Trigonal Li2Ga2S3Se from first principles

This crystal was built from In2Ga2S3Se (R3m; itself made from GaS by substitution) by replacing In by Li.

Method
Our DFT code relaxed the cell in r2SCAN+D3(BJ), with our DFT code's soft PAW datasets, plane waves to 500 eV, Gaussian smearing of 0.1 eV. A copy was also relaxed with rVV10 (our DFT code) and BEEF-vdW (VASP).

Computing times, on virtual CPUs of a shared AMD EPYC server
Method | k-points | One run
r2SCAN+D3(BJ) (our DFT code) | 11×11×11 | 4.2 min on 1 CPU
r2SCAN+D3(BJ) (VASP) | 11×11×11 | not given
rVV10 (our DFT code) | 11×11×11 | 2.5 min on 1 CPU
BEEF-vdW (VASP) | 11×11×11 | not given
HSE06+D3(BJ) (our DFT code) | 6×6×6 | 97 s on 4 CPUs
One run is the wall time to compute the 8-atom cell from scratch, at fixed geometry with those k-points, plus any analysis of its bands, orbitals and charges, which differs between methods.

An atom moved by 1.4 Å as the cell relaxed, so its bonds may not be those that it was built with. A machine-learned potential finds that this structure, once disturbed, distorts and gains at least 220 meV per atom. The formation energy's elemental references include the S8 molecule. BEEF-vdW is a GGA with nonlocal correlation for dispersion forces, fitted with surface chemistry in mind. The density of states is a broadened average over interpolated bands, and can be 20% or more from the value at the Fermi level itself.

Properties
Method | Formation energy (eV/atom) | Volume per atom (Å³) | Density of states at E_F (states/eV per atom)
r2SCAN+D3(BJ) | −0.616 | 20.13 | 0.50
rVV10 | −0.591 | 20.65 | 0.68
BEEF-vdW | −0.534 | 21.44 | 0.71

It has no band gap in r2SCAN+D3(BJ), and the states at the Fermi level are mainly S p.

Structure
The crystal is trigonal (R3m). Its primitive cell in extended XYZ format, in Å:
8
Lattice="3.5533 0 0 1.7767 3.0773 0 0 -2.0515 14.731" pbc="T T T"
S 1.777 -1.026 12.519
S 3.553 2.052 1.131
S 3.553 0 4.83
Ga 1.777 -1.026 8.375
Ga 3.553 2.052 5.951
Se 1.777 1.026 9.596
Li 1.777 1.026 14.219
Li 3.553 0 2.304